Relaxed structures: MnRh2WO8

Biaxial strain was applied to MnRh2WO8 in the (100) plane. Positive strain is tensile. Indices refer to the conventional cell of the ordered crystal (Cmmm). The atoms and the rest of the lattice relaxed, so that the only stress is the imposed one.

MnRh2WO8 (Cmmm), spin-polarized, relaxed in r2SCAN (VASP):
{"group": "Cmmm", "cell": {"a": 6.436, "b": 6.462, "c": 6.064}, "sites": [["Mn", "2a", 0, 0, 0], ["O", "4g", 0.2016, 0.5, 0], ["O", "4h", 0.2011, 0.5, 0.5], ["O", "8n", 0, 0.1903, 0.2539], ["Rh", "4l", 0, 0.5, 0.2454], ["W", "2d", 0, 0, 0.5]]}

MnRh2WO8 (Cmmm), spin-polarized, relaxed in PBEsol (Quantum ESPRESSO):
{"group": "Cmmm", "cell": {"a": 6.405, "b": 6.45, "c": 5.997}, "sites": [["Mn", "2a", 0, 0, 0], ["O", "4g", 0.2046, 0.5, 0], ["O", "4h", 0.1996, 0.5, 0.5], ["O", "8n", 0, 0.1915, 0.2512], ["Rh", "4l", 0, 0.5, 0.2448], ["W", "2d", 0, 0, 0.5]]}

MnRh2WO8 (Cmmm), -1.2% biaxial strain in the (100) plane, spin-polarized, relaxed in r2SCAN (VASP):
{"group": "Cmmm", "cell": {"a": 6.385, "b": 6.47, "c": 5.993}, "sites": [["Mn", "2a", 0, 0, 0], ["O", "4i", 0, 0.297, 0], ["O", "4j", 0, 0.2974, 0.5], ["O", "8o", 0.1907, 0, 0.2516], ["Rh", "4l", 0, 0.5, 0.2452], ["W", "2d", 0, 0, 0.5]]}

MnRh2WO8 (Cmmm), -1.2% biaxial strain in the (100) plane, spin-polarized, relaxed in PBEsol (Quantum ESPRESSO):
{"group": "Cmmm", "cell": {"a": 6.372, "b": 6.443, "c": 5.925}, "sites": [["Mn", "2a", 0, 0, 0], ["O", "4i", 0, 0.2941, 0], ["O", "4j", 0, 0.2989, 0.5], ["O", "8o", 0.1923, 0, 0.2498], ["Rh", "4l", 0, 0.5, 0.2447], ["W", "2d", 0, 0, 0.5]]}

MnRh2WO8 (Cmmm), -2.4% biaxial strain in the (100) plane, spin-polarized, relaxed in r2SCAN (VASP):
{"group": "Cmmm", "cell": {"a": 6.307, "b": 6.507, "c": 5.92}, "sites": [["Mn", "2a", 0, 0, 0], ["O", "4i", 0, 0.2957, 0], ["O", "4j", 0, 0.296, 0.5], ["O", "8o", 0.1913, 0, 0.2499], ["Rh", "4l", 0, 0.5, 0.2451], ["W", "2d", 0, 0, 0.5]]}

MnRh2WO8 (Cmmm), -2.4% biaxial strain in the (100) plane, spin-polarized, relaxed in PBEsol (Quantum ESPRESSO):
{"group": "Cmmm", "cell": {"a": 6.295, "b": 6.483, "c": 5.853}, "sites": [["Mn", "2a", 0, 0, 0], ["O", "4i", 0, 0.2929, 0], ["O", "4j", 0, 0.2974, 0.5], ["O", "8o", 0.1931, 0, 0.2482], ["Rh", "4l", 0, 0.5, 0.2445], ["W", "2d", 0, 0, 0.5]]}

MnRh2WO8 (Cmmm), -3.6% biaxial strain in the (100) plane, spin-polarized, relaxed in r2SCAN (VASP):
{"group": "Cmmm", "cell": {"a": 6.23, "b": 6.546, "c": 5.847}, "sites": [["Mn", "2a", 0, 0, 0], ["O", "4i", 0, 0.2943, 0], ["O", "4j", 0, 0.2946, 0.5], ["O", "8o", 0.192, 0, 0.2483], ["Rh", "4l", 0, 0.5, 0.245], ["W", "2d", 0, 0, 0.5]]}

MnRh2WO8 (Cmmm), -3.6% biaxial strain in the (100) plane, spin-polarized, relaxed in PBEsol (Quantum ESPRESSO):
{"group": "Cmmm", "cell": {"a": 6.218, "b": 6.524, "c": 5.781}, "sites": [["Mn", "2a", 0, 0, 0], ["O", "4i", 0, 0.2916, 0], ["O", "4j", 0, 0.2958, 0.5], ["O", "8o", 0.1937, 0, 0.2468], ["Rh", "4l", 0, 0.5, 0.2445], ["W", "2d", 0, 0, 0.5]]}

MnRh2WO8 (Cmmm), -3.6% biaxial strain in the (100) plane, other dimensions held, spin-polarized, relaxed in r2SCAN (VASP):
{"group": "Cmmm", "cell": {"a": 6.23, "b": 6.435, "c": 5.847}, "sites": [["Mn", "2a", 0, 0, 0], ["O", "4i", 0, 0.2931, 0], ["O", "4j", 0, 0.2967, 0.5], ["O", "8o", 0.192, 0, 0.2481], ["Rh", "4l", 0, 0.5, 0.2447], ["W", "2d", 0, 0, 0.5]]}

MnRh2WO8 (Cmmm), -3.6% biaxial strain in the (100) plane, other dimensions held, spin-polarized, relaxed in PBEsol (Quantum ESPRESSO) (doubtful):
{"group": "Cmmm", "cell": {"a": 6.218, "b": 6.405, "c": 5.781}, "sites": [["Mn", "2a", 0, 0, 0], ["O", "4i", 0, 0.2903, 0], ["O", "4j", 0, 0.298, 0.5], ["O", "8o", 0.1939, 0, 0.2469], ["Rh", "4l", 0, 0.5, 0.2439], ["W", "2d", 0, 0, 0.5]]}
